La2Ni8GaCu (P-6m2)

This crystal was built from LaNi4Al (P-6m2) by replacing 50% of the Al by Ga in an ordered pattern, then replacing Al by Cu.

VASP relaxed the cell in PBEsol, with PBE PAW potentials (Ni, Cu, Ga_d, La), a 500 eV cutoff, Gaussian smearing of 0.1 eV. A copy was also relaxed with the machine-learned potential MACE-MPA-0, r2SCAN (our DFT code) and LDA (our DFT code).

Computing times, on virtual CPUs of a shared Intel Xeon (Granite Rapids) server
Method | k-points | One run
PBEsol (VASP) | 7×7×4 | not given
LDA (our DFT code) | 7×7×4 | 54 s on 1 CPU
r2SCAN (our DFT code) | 7×7×4 | 2.1 min on 1 CPU
MACE-MPA-0 | n/a | under 1 s on 1 CPU
One run is the wall time to compute the 12-atom cell from scratch, at fixed geometry with those k-points, plus any analysis of its bands, orbitals and charges, which differs between methods.

The density of states is a broadened average over interpolated bands, and can be 20% or more from the value at the Fermi level itself. The orbitals' densities at the program's own Fermi level add up to more than the PBEsol density of states. Two such values in three are over 10% too low, and some by half. The properties listed below are for a state with no moment on Ni.

The crystal is hexagonal (P-6m2). Its primitive cell in fractional coordinates:
a, b, c = 5.028, 5.028, 7.765 Å; α, β, γ = 90°, 90°, 120°
Ga 0.6667 0.3333 0
Cu 0.6667 0.3333 0.5
Ni 0.3333 0.6667 0
Ni 0.3333 0.6667 0.5
Ni 0.498 0.9959 0.2488
Ni 0.498 0.9959 0.7512
Ni 0.0041 0.502 0.2488
Ni 0.0041 0.502 0.7512
Ni 0.498 0.502 0.2488
Ni 0.498 0.502 0.7512
La 0 0 0
La 0 0 0.5

At 0 K, MACE-MPA-0 finds no imaginary vibration in a supercell of 48 atoms.

Method | Formation energy (eV/atom) | Volume per atom (Å³) | Bulk modulus (GPa) | Density of states within 0.4 eV of E_F (states/eV per atom)
PBEsol | −0.338 | 14.17 | n/a | 0.79
MACE-MPA-0 | −0.344 | 14.83 | 126 | n/a
r2SCAN | −0.291 | 14.44 | n/a | 0.78
LDA | −0.343 | 13.69 | n/a | 0.76

It has no band gap in PBEsol, and the states at the Fermi level are mainly Ni d.